Relaxed structures: In2Ga4AlP7

In In2Ga4AlP7, every P atom was replaced by N, As or Sb. Each began in the structure of In2Ga4AlP7, and the atoms and the lattice relaxed within its symmetry.

In2Ga4AlAs7 (Imm2), held on the lattice of In2Ga4AlP7, relaxed in PBEsol (VASP):
{"group": "Imm2", "cell": {"a": 3.931, "b": 3.933, "c": 39.072}, "sites": [["Al", "2a", 0, 0, 0.8634], ["As", "2b", 0, 0.5, 0.1023], ["As", "2b", 0, 0.5, 0.25], ["As", "2b", 0, 0.5, 0.3977], ["As", "2b", 0, 0.5, 0.5342], ["As", "2b", 0, 0.5, 0.6702], ["As", "2b", 0, 0.5, 0.8298], ["As", "2b", 0, 0.5, 0.966], ["Ga", "2a", 0, 0, 0.0001], ["Ga", "2a", 0, 0, 0.1364], ["Ga", "2a", 0, 0, 0.4319], ["Ga", "2a", 0, 0, 0.5682], ["In", "2a", 0, 0, 0.2896], ["In", "2a", 0, 0, 0.7102]]}
